Relaxed structures: CaCuO2

In CaCuO2, one Cu atom in 8 was replaced by Na or Nb. All runs used one cell of 32 atoms, in which the atoms and the lattice relaxed.

Na substituting for Cu in CaCuO2 (P4/mmm), 1 in 8, relaxed in r2SCAN:
{"group": "I4/mmm", "cell": {"a": 7.724, "c": 12.623}, "sites": [["Ca", "16m", 0.2497, 0.2497, 0.3753], ["Cu", "2a", 0, 0, 0], ["Cu", "4c", 0, 0.5, 0], ["Cu", "4d", 0, 0.5, 0.25], ["Cu", "4e", 0, 0, 0.2464], ["Na", "2b", 0, 0, 0.5], ["O", "8i", 0, 0.25, 0], ["O", "8j", 0, 0.2682, 0.5], ["O", "16n", 0, 0.2495, 0.2498]]}

Na substituting for Cu in CaCuO2 (P4/mmm), 1 in 8, relaxed in PBEsol:
{"group": "I4/mmm", "cell": {"a": 7.694, "c": 12.565}, "sites": [["Ca", "16m", 0.2499, 0.2499, 0.1246], ["Cu", "2b", 0, 0, 0.5], ["Cu", "4c", 0, 0.5, 0], ["Cu", "4d", 0, 0.5, 0.25], ["Cu", "4e", 0, 0, 0.2545], ["Na", "2a", 0, 0, 0], ["O", "8i", 0, 0.2678, 0], ["O", "8j", 0, 0.2496, 0.5], ["O", "16n", 0, 0.2495, 0.2501]]}

Na substituting for Cu in CaCuO2 (P4/mmm), 1 in 8, relaxed in r2SCAN+SOC:
{"group": "I4/mmm", "cell": {"a": 7.724, "c": 12.623}, "sites": [["Ca", "16m", 0.2498, 0.2498, 0.3753], ["Cu", "2a", 0, 0, 0], ["Cu", "4c", 0, 0.5, 0], ["Cu", "4d", 0, 0.5, 0.25], ["Cu", "4e", 0, 0, 0.2464], ["Na", "2b", 0, 0, 0.5], ["O", "8i", 0, 0.2499, 0], ["O", "8j", 0, 0.2682, 0.5], ["O", "16n", 0, 0.2495, 0.2497]]}

Na substituting for Cu in CaCuO2 (P4/mmm), 1 in 8, relaxed in HSE06:
{"group": "I4/mmm", "cell": {"a": 7.741, "c": 12.669}, "sites": [["Ca", "16m", 0.2498, 0.2498, 0.1254], ["Cu", "2a", 0, 0, 0], ["Cu", "4c", 0, 0.5, 0], ["Cu", "4d", 0, 0.5, 0.25], ["Cu", "4e", 0, 0, 0.2473], ["Na", "2b", 0, 0, 0.5], ["O", "8i", 0, 0.255, 0], ["O", "8j", 0, 0.2696, 0.5], ["O", "16n", 0, 0.2496, 0.2498]]}

Nb substituting for Cu in CaCuO2 (P4/mmm), 1 in 8, relaxed in r2SCAN:
{"group": "I4/mmm", "cell": {"a": 7.786, "c": 12.619}, "sites": [["Ca", "16m", 0.2367, 0.2367, 0.1299], ["Cu", "2a", 0, 0, 0], ["Cu", "4c", 0, 0.5, 0], ["Cu", "4d", 0, 0.5, 0.25], ["Cu", "4e", 0, 0, 0.2726], ["Nb", "2b", 0, 0, 0.5], ["O", "8i", 0, 0.2459, 0], ["O", "8j", 0, 0.2483, 0.5], ["O", "16n", 0, 0.2529, 0.2548]]}

Nb substituting for Cu in CaCuO2 (P4/mmm), 1 in 8, relaxed in PBEsol:
{"group": "I4/mmm", "cell": {"a": 7.752, "c": 12.532}, "sites": [["Ca", "16m", 0.236, 0.236, 0.3699], ["Cu", "2b", 0, 0, 0.5], ["Cu", "4c", 0, 0.5, 0], ["Cu", "4d", 0, 0.5, 0.25], ["Cu", "4e", 0, 0, 0.2252], ["Nb", "2a", 0, 0, 0], ["O", "8i", 0, 0.2486, 0], ["O", "8j", 0, 0.2461, 0.5], ["O", "16n", 0, 0.2524, 0.2443]]}

Nb substituting for Cu in CaCuO2 (P4/mmm), 1 in 8, relaxed in r2SCAN+SOC:
{"group": "I4/mmm", "cell": {"a": 7.785, "c": 12.621}, "sites": [["Ca", "16m", 0.2367, 0.2367, 0.1299], ["Cu", "2a", 0, 0, 0], ["Cu", "4c", 0, 0.5, 0], ["Cu", "4d", 0, 0.5, 0.25], ["Cu", "4e", 0, 0, 0.2725], ["Nb", "2b", 0, 0, 0.5], ["O", "8i", 0, 0.2459, 0], ["O", "8j", 0, 0.2483, 0.5], ["O", "16n", 0, 0.2529, 0.2548]]}

Nb substituting for Cu in CaCuO2 (P4/mmm), 1 in 8, relaxed in HSE06:
{"group": "I4/mmm", "cell": {"a": 7.814, "c": 12.669}, "sites": [["Ca", "16m", 0.2372, 0.2372, 0.3702], ["Cu", "2b", 0, 0, 0.5], ["Cu", "4c", 0, 0.5, 0], ["Cu", "4d", 0, 0.5, 0.25], ["Cu", "4e", 0, 0, 0.2268], ["Nb", "2a", 0, 0, 0], ["O", "8i", 0, 0.2459, 0], ["O", "8j", 0, 0.2393, 0.5], ["O", "16n", 0, 0.2571, 0.2456]]}
